Relaxed structures: NaSnF2Br

Films of NaSnF2Br were cut with (001) or (010) faces. Each has the bulk's composition, and bare surfaces. Indices refer to the conventional cell of the ordered crystal (P21/m). The in-plane lattice was held at the bulk's, and all atoms relaxed.

NaSnF2Br (P21/m), relaxed in LDA (SIESTA):
{"group": "P2_1/m", "cell": {"a": 6.422, "b": 4.011, "c": 7.662, "beta": 102.22}, "sites": [["Br", "2e", 0.4272, 0.25, 0.6894], ["F", "2e", 0.004, 0.25, 0.353], ["F", "2e", 0.023, 0.25, 0.8922], ["Na", "2e", 0.1608, 0.75, 0.4107], ["Sn", "2e", 0.2161, 0.75, 0.898]]}

The (001) surface of NaSnF2Br (P21/m), 7.7 Å film, relaxed in PBEsol (VASP):
10
Lattice="6.5623 0 0 0 4.0446 0 0 0 19.3959" pbc="T T F"
Br 1.25 1.011 6.911
Na 4.103 1.011 6.922
F 4.987 3.033 7.11
Sn 6.409 3.033 8.653
F 5.241 1.011 8.918
F 4.573 3.033 10.478
Sn 3.406 1.011 10.743
F 4.828 1.011 12.285
Br 2.002 3.033 12.484
Na 5.712 3.033 12.474

The (001) surface of NaSnF2Br (P21/m), 7.7 Å film, relaxed in LDA (SIESTA):
10
Lattice="6.4204 0 0 0 4.0115 0 0 0 19.3959" pbc="T T F"
Na 4.234 1.003 7.003
Br 1.408 1.003 7.141
F 5.027 3.009 7.211
Sn 6.383 3.009 8.839
F 5.197 1.003 9.013
F 4.405 3.009 10.383
Sn 3.219 1.003 10.557
F 4.575 1.003 12.184
Br 1.774 3.009 12.255
Na 5.367 3.009 12.393

The (010) surface of NaSnF2Br (P21/m), 8.1 Å film, relaxed in PBEsol (VASP):
20
Lattice="7.8755 0.0002 0 -1.3791 6.4158 0 0 0 19.0667" pbc="T T F"
F 1.414 6.238 6.386
Br 4.915 2.739 6.582
Sn -0.316 5.066 6.607
Na 3.495 5.292 6.634
F 5.576 6.372 6.557
Sn 6.692 1.328 8.274
Na 2.995 1.022 8.397
Br 1.479 3.585 8.367
F -0.451 6.177 8.403
F 3.683 6.404 8.572
F 2.813 0.012 10.494
F 6.948 0.239 10.664
Br 5.018 2.831 10.7
Na 3.501 5.394 10.669
Sn -0.196 5.088 10.793
Na 3.001 1.124 12.433
F 0.921 0.044 12.51
Sn 6.812 1.35 12.46
Br 1.582 3.677 12.484
F 5.082 0.178 12.681
